Relaxed structures: Ag2ZnPbS4

Biaxial strain was applied to Ag2ZnPbS4 in the (001) plane. Positive strain is tensile. The atoms and the rest of the lattice relaxed, so that the only stress is the imposed one.

Ag2ZnPbS4 (I-4), relaxed in SOGGA (VASP):
{"group": "I-4", "cell": {"a": 5.72, "c": 11.092}, "sites": [["Ag", "2a", 0, 0, 0], ["Ag", "2d", 0, 0.5, 0.75], ["Pb", "2c", 0, 0.5, 0.25], ["S", "8g", 0.2333, 0.7575, 0.6164], ["Zn", "2b", 0, 0, 0.5]]}

Ag2ZnPbS4 (I-4), relaxed in r2SCAN+rVV10 (our DFT code):
{"group": "I-4", "cell": {"a": 5.811, "c": 11.057}, "sites": [["Ag", "2a", 0, 0, 0], ["Ag", "2d", 0, 0.5, 0.75], ["Pb", "2c", 0, 0.5, 0.25], ["S", "8g", 0.2346, 0.7641, 0.6168], ["Zn", "2b", 0, 0, 0.5]]}

Ag2ZnPbS4 (I-4), -0.5% biaxial strain in the (001) plane, relaxed in r2SCAN (our DFT code):
{"group": "I-4", "cell": {"a": 5.809, "c": 11.218}, "sites": [["Ag", "2a", 0, 0, 0], ["Ag", "2d", 0, 0.5, 0.75], ["Pb", "2c", 0, 0.5, 0.25], ["S", "8g", 0.2348, 0.7648, 0.6171], ["Zn", "2b", 0, 0, 0.5]]}

Ag2ZnPbS4 (I-4), -0.5% biaxial strain in the (001) plane, relaxed in PBEsol (our DFT code):
{"group": "I-4", "cell": {"a": 5.715, "c": 11.236}, "sites": [["Ag", "2a", 0, 0, 0], ["Ag", "2d", 0, 0.5, 0.75], ["Pb", "2c", 0, 0.5, 0.25], ["S", "8g", 0.2328, 0.7576, 0.6163], ["Zn", "2b", 0, 0, 0.5]]}

Ag2ZnPbS4 (I-4), -0.5% biaxial strain in the (001) plane, relaxed in r2SCAN+rVV10 (our DFT code):
{"group": "I-4", "cell": {"a": 5.782, "c": 11.144}, "sites": [["Ag", "2a", 0, 0, 0], ["Ag", "2d", 0, 0.5, 0.75], ["Pb", "2c", 0, 0.5, 0.25], ["S", "8g", 0.2344, 0.7638, 0.6169], ["Zn", "2b", 0, 0, 0.5]]}

Ag2ZnPbS4 (I-4), -0.5% biaxial strain in the (001) plane, relaxed in HSE06 (our DFT code):
{"group": "I-4", "cell": {"a": 5.834, "c": 11.232}, "sites": [["Ag", "2a", 0, 0, 0], ["Ag", "2d", 0, 0.5, 0.75], ["Pb", "2c", 0, 0.5, 0.25], ["S", "8g", 0.2312, 0.239, 0.3811], ["Zn", "2b", 0, 0, 0.5]]}

Ag2ZnPbS4 (I-4), -1% biaxial strain in the (001) plane, relaxed in r2SCAN (our DFT code):
{"group": "I-4", "cell": {"a": 5.78, "c": 11.303}, "sites": [["Ag", "2a", 0, 0, 0], ["Ag", "2d", 0, 0.5, 0.75], ["Pb", "2c", 0, 0.5, 0.25], ["S", "8g", 0.2347, 0.7644, 0.6172], ["Zn", "2b", 0, 0, 0.5]]}

Ag2ZnPbS4 (I-4), -1% biaxial strain in the (001) plane, relaxed in PBEsol (our DFT code):
{"group": "I-4", "cell": {"a": 5.686, "c": 11.32}, "sites": [["Ag", "2a", 0, 0, 0], ["Ag", "2d", 0, 0.5, 0.75], ["Pb", "2c", 0, 0.5, 0.25], ["S", "8g", 0.2326, 0.7573, 0.6164], ["Zn", "2b", 0, 0, 0.5]]}

Ag2ZnPbS4 (I-4), -1% biaxial strain in the (001) plane, relaxed in r2SCAN+rVV10 (our DFT code):
{"group": "I-4", "cell": {"a": 5.753, "c": 11.232}, "sites": [["Ag", "2a", 0, 0, 0], ["Ag", "2d", 0, 0.5, 0.75], ["Pb", "2c", 0, 0.5, 0.25], ["S", "8g", 0.2343, 0.7635, 0.617], ["Zn", "2b", 0, 0, 0.5]]}

Ag2ZnPbS4 (I-4), -1% biaxial strain in the (001) plane, relaxed in HSE06 (our DFT code):
{"group": "I-4", "cell": {"a": 5.805, "c": 11.311}, "sites": [["Ag", "2a", 0, 0, 0], ["Ag", "2d", 0, 0.5, 0.75], ["Pb", "2c", 0, 0.5, 0.25], ["S", "8g", 0.2316, 0.2388, 0.3811], ["Zn", "2b", 0, 0, 0.5]]}

Ag2ZnPbS4 (I-4), -1.5% biaxial strain in the (001) plane, relaxed in r2SCAN (our DFT code):
{"group": "I-4", "cell": {"a": 5.751, "c": 11.386}, "sites": [["Ag", "2a", 0, 0, 0], ["Ag", "2d", 0, 0.5, 0.75], ["Pb", "2c", 0, 0.5, 0.25], ["S", "8g", 0.2346, 0.7641, 0.6172], ["Zn", "2b", 0, 0, 0.5]]}

Ag2ZnPbS4 (I-4), -1.5% biaxial strain in the (001) plane, relaxed in PBEsol (our DFT code):
{"group": "I-4", "cell": {"a": 5.657, "c": 11.403}, "sites": [["Ag", "2a", 0, 0, 0], ["Ag", "2d", 0, 0.5, 0.75], ["Pb", "2c", 0, 0.5, 0.25], ["S", "8g", 0.2325, 0.757, 0.6165], ["Zn", "2b", 0, 0, 0.5]]}

Ag2ZnPbS4 (I-4), -1.5% biaxial strain in the (001) plane, relaxed in SOGGA (VASP):
{"group": "I-4", "cell": {"a": 5.634, "c": 11.348}, "sites": [["Ag", "2a", 0, 0, 0], ["Ag", "2d", 0, 0.5, 0.75], ["Pb", "2c", 0, 0.5, 0.25], ["S", "8g", 0.2328, 0.7566, 0.6166], ["Zn", "2b", 0, 0, 0.5]]}

Ag2ZnPbS4 (I-4), -1.5% biaxial strain in the (001) plane, relaxed in r2SCAN+rVV10 (our DFT code):
{"group": "I-4", "cell": {"a": 5.724, "c": 11.319}, "sites": [["Ag", "2a", 0, 0, 0], ["Ag", "2d", 0, 0.5, 0.75], ["Pb", "2c", 0, 0.5, 0.25], ["S", "8g", 0.2342, 0.7632, 0.6171], ["Zn", "2b", 0, 0, 0.5]]}

Ag2ZnPbS4 (I-4), -1.5% biaxial strain in the (001) plane, relaxed in HSE06 (our DFT code):
{"group": "I-4", "cell": {"a": 5.775, "c": 11.389}, "sites": [["Ag", "2a", 0, 0, 0], ["Ag", "2d", 0, 0.5, 0.75], ["Pb", "2c", 0, 0.5, 0.25], ["S", "8g", 0.232, 0.2386, 0.381], ["Zn", "2b", 0, 0, 0.5]]}

Ag2ZnPbS4 (I-4), -1.5% biaxial strain in the (001) plane, relaxed in LDA (CP2K):
{"group": "I-4", "cell": {"a": 5.599, "c": 11.248}, "sites": [["Ag", "2a", 0, 0, 0], ["Ag", "2d", 0, 0.5, 0.75], ["Pb", "2c", 0, 0.5, 0.25], ["S", "8g", 0.2348, 0.7594, 0.6175], ["Zn", "2b", 0, 0, 0.5]]}

Ag2ZnPbS4 (I-4), -1.5% biaxial strain in the (001) plane, other dimensions held, relaxed in r2SCAN (our DFT code):
{"group": "I-4", "cell": {"a": 5.751, "c": 11.134}, "sites": [["Ag", "2a", 0, 0, 0], ["Ag", "2d", 0, 0.5, 0.75], ["Pb", "2c", 0, 0.5, 0.25], ["S", "8g", 0.2344, 0.7637, 0.6169], ["Zn", "2b", 0, 0, 0.5]]}

Ag2ZnPbS4 (I-4), -1.5% biaxial strain in the (001) plane, other dimensions held, relaxed in PBEsol (our DFT code):
{"group": "I-4", "cell": {"a": 5.657, "c": 11.152}, "sites": [["Ag", "2a", 0, 0, 0], ["Ag", "2d", 0, 0.5, 0.75], ["Pb", "2c", 0, 0.5, 0.25], ["S", "8g", 0.2324, 0.757, 0.6162], ["Zn", "2b", 0, 0, 0.5]]}

Ag2ZnPbS4 (I-4), -1.5% biaxial strain in the (001) plane, other dimensions held, relaxed in r2SCAN+rVV10 (our DFT code):
{"group": "I-4", "cell": {"a": 5.724, "c": 11.056}, "sites": [["Ag", "2a", 0, 0, 0], ["Ag", "2d", 0, 0.5, 0.75], ["Pb", "2c", 0, 0.5, 0.25], ["S", "8g", 0.234, 0.7628, 0.6167], ["Zn", "2b", 0, 0, 0.5]]}

Ag2ZnPbS4 (I-4), -1.5% biaxial strain in the (001) plane, other dimensions held, relaxed in HSE06 (our DFT code):
{"group": "I-4", "cell": {"a": 5.775, "c": 11.151}, "sites": [["Ag", "2a", 0, 0, 0], ["Ag", "2d", 0, 0.5, 0.75], ["Pb", "2c", 0, 0.5, 0.25], ["S", "8g", 0.2327, 0.2383, 0.3814], ["Zn", "2b", 0, 0, 0.5]]}
